Computed properties of Lu2ZrB6 (R-3m)

This crystal was derived from LuB2 (P6/mmm) by replacing 33.3% of the Lu by Zr in an ordered pattern.

Structure relaxed by PBEsol in the program VASP. Relaxed separately: the machine-learned potential PET-OMAD-S.

Computing times, on virtual CPUs of a shared server
Method | k-points | One run
PBEsol (VASP) | 7×7×7 | 2.7 min on 1 CPU
TPSS (VASP) | 7×7×7 | 11 min on 1 CPU
PET-OMAD-S | n/a | under 1 s on 1 CPU
One run is the wall time to compute the 9-atom cell from scratch, at fixed geometry with those k-points, plus any analysis of its bands, orbitals and charges, which differs between methods.

The thermal expansion is from quasi-harmonic theory to first order, for the perfect crystal. Against 85 measured crystals, PBEsol's mean coefficient was typically 8% off in insulators and 12% in metals, mostly too low, and one time in ten a quarter off or more. The phonons were computed in supercells, with k-meshes of their own and a smearing of 0.3 eV. The learned potential's expansion is only a rough guide: typically 10% off PBEsol's, and at times a third or more. A metal's electrons add a small part, which the learned potential leaves out. The heat capacity is that of harmonic phonons and any free electrons at the static lattice, with the work of expansion. Against 97 measured crystals, PBEsol's heat capacity was typically 1.5% off, and one time in ten 5% or more.

The crystal is trigonal (R-3m). Its primitive cell in JSON:
{"lattice_angstrom": [[-1.5963, 2.7648, 3.6026], [-1.5963, -2.7648, 3.6026], [3.1925, 0.0, 3.6026]], "species": ["B", "B", "B", "B", "B", "B", "Zr", "Lu", "Lu"], "fractional": [[0.1652, 0.8348, 0.5], [0.5, 0.1652, 0.8348], [0.8348, 0.5, 0.1652], [0.5, 0.8348, 0.1652], [0.8348, 0.1652, 0.5], [0.1652, 0.5, 0.8348], [0.0, 0.0, 0.0], [0.3327, 0.3327, 0.3327], [0.6673, 0.6673, 0.6673]]}

At 0 K, PBEsol finds no imaginary vibration at the zone centre.

Property | Method and value
Formation energy (eV/atom) | PBEsol gives −0.855, PET-OMAD-S gives −0.777
Volume per atom (Å³) | PBEsol gives 10.60, PET-OMAD-S gives 10.44
Mean linear thermal expansion coefficient at 300 K (10⁻⁶/K) | PBEsol gives 5.54, PET-OMAD-S gives 20.62
Heat capacity at constant pressure at 300 K (J/(K·mol of atoms)) | PBEsol gives 17.2, PET-OMAD-S gives 18.8

It has no band gap in PBEsol, and the states at the Fermi level are mainly Lu d, Zr d and B p.